Relaxed structures: HfTiNb2N4

In HfTiNb2N4, every Ti atom was replaced by V or Zr. Each began in the structure of HfTiNb2N4, and the atoms and the lattice relaxed within its symmetry.

HfTiNb2N4 (Pmm2), relaxed in r2SCAN (VASP):
{"group": "Pmm2", "cell": {"a": 3.008, "b": 5.422, "c": 5.196}, "sites": [["Hf", "1a", 0, 0, 0.3354], ["N", "2g", 0, 0.2542, 0.9959], ["N", "2h", 0.5, 0.2561, 0.5031], ["Nb", "1c", 0.5, 0, 0.8326], ["Nb", "1d", 0.5, 0.5, 0.1669], ["Ti", "1b", 0, 0.5, 0.6671]]}

HfVNb2N4 (Pmm2), relaxed in PBEsol (VASP):
{"group": "Pmm2", "cell": {"a": 2.956, "b": 5.394, "c": 5.092}, "sites": [["Hf", "1a", 0, 0, 0.3363], ["N", "2g", 0, 0.2578, 0.9914], ["N", "2h", 0.5, 0.2623, 0.5075], ["Nb", "1c", 0.5, 0, 0.8341], ["Nb", "1d", 0.5, 0.5, 0.1663], ["V", "1b", 0, 0.5, 0.6656]]}

HfZrNb2N4 (Pmm2), relaxed in r2SCAN (VASP):
{"group": "Pmm2", "cell": {"a": 3.063, "b": 5.515, "c": 5.309}, "sites": [["Hf", "1a", 0, 0, 0.3326], ["N", "2g", 0, 0.2484, 0.0032], ["N", "2h", 0.5, 0.247, 0.4965], ["Nb", "1c", 0.5, 0, 0.8344], ["Nb", "1d", 0.5, 0.5, 0.1656], ["Zr", "1b", 0, 0.5, 0.668]]}

HfZrNb2N4 (Pmm2), relaxed in PBEsol (VASP):
{"group": "Pmm2", "cell": {"a": 3.047, "b": 5.459, "c": 5.28}, "sites": [["Hf", "1a", 0, 0, 0.3324], ["N", "2g", 0, 0.2488, 0.0027], ["N", "2h", 0.5, 0.2475, 0.497], ["Nb", "1c", 0.5, 0, 0.8337], ["Nb", "1d", 0.5, 0.5, 0.1666], ["Zr", "1b", 0, 0.5, 0.6679]]}

HfVNb2N4 (Pmm2), held on the lattice of HfTiNb2N4, relaxed in r2SCAN (VASP):
{"group": "Pmm2", "cell": {"a": 3.008, "b": 5.423, "c": 5.195}, "sites": [["Hf", "1a", 0, 0, 0.3369], ["N", "2g", 0, 0.2577, 0.9934], ["N", "2h", 0.5, 0.2605, 0.5052], ["Nb", "1c", 0.5, 0, 0.8344], ["Nb", "1d", 0.5, 0.5, 0.1667], ["V", "1b", 0, 0.5, 0.6649]]}

HfVNb2N4 (Pmm2), held on the lattice of HfTiNb2N4, relaxed in PBEsol (VASP):
{"group": "Pmm2", "cell": {"a": 2.992, "b": 5.368, "c": 5.168}, "sites": [["Hf", "1a", 0, 0, 0.3364], ["N", "2g", 0, 0.2575, 0.9916], ["N", "2h", 0.5, 0.2611, 0.5071], ["Nb", "1c", 0.5, 0, 0.8338], ["Nb", "1d", 0.5, 0.5, 0.1663], ["V", "1b", 0, 0.5, 0.6661]]}
